Tetragonal Zr8Ni from first principles

Zr8Ni was built from Ta8Ni (I4/mmm) by replacing Ta by Zr.

Method
Our DFT code relaxed the cell in r2SCAN, with our DFT code's soft PAW datasets, plane waves to 500 eV, Gaussian smearing of 0.1 eV. That geometry also served for SOGGA (VASP). A copy was also relaxed with PBEsol (our DFT code) and the machine-learned potential MACE-MPA-0.

Computing times, on virtual CPUs of a shared AMD EPYC server
Method | k-points | One run
r2SCAN (our DFT code) | 10×10×10 | 2.2 min on 1 CPU
PBEsol (our DFT code) | 10×10×10 | 73 s on 1 CPU
SOGGA (VASP) | 10×10×10 | not given
r2SCAN (our DFT code, second run) | 10×10×10 | 1.7 min on 1 CPU
MACE-MPA-0 | n/a | under 1 s on 1 CPU
One run is the wall time to compute the 9-atom cell from scratch, at fixed geometry with those k-points, plus any analysis of its bands, orbitals and charges, which differs between methods.

The properties listed below are for a state with no moment on Ni. SOGGA is a GGA for solids, which keeps the gradient expansion to second order. The density of states is a broadened average over interpolated bands, and can be 20% or more from the value at the Fermi level itself.

Structure
The crystal is tetragonal (I4/mmm). Its primitive cell in POSCAR format:
Zr8Ni
1.0
0 0 -3.2431
5.4498 -5.4498 -1.6216
-5.4498 -5.4498 1.6216
Ni Zr
1 8
Direct
0 0 0
0.6543 0 0.3086
0.3457 0 0.6914
0.3457 0.3086 0
0.6543 0.6914 0
0.6699 0.3301 0.6699
0.3301 0.6699 0.3301
0 0.6699 0.6699
0 0.3301 0.3301

Properties
Formation energy (eV/atom): r2SCAN gives 0.045, PBEsol gives −0.005, MACE-MPA-0 gives 0.003
Volume per atom (Å³): r2SCAN gives 21.40, PBEsol gives 20.54, MACE-MPA-0 gives 21.64
Density of states at E_F (states/eV per atom): r2SCAN gives 1.37, PBEsol gives 1.39, SOGGA gives 1.49

It has no band gap in r2SCAN, and the states at the Fermi level are mainly Zr d.

Stability
At 0 K, MACE-MPA-0 finds it unstable against strain. In r2SCAN it is unstable against its elements.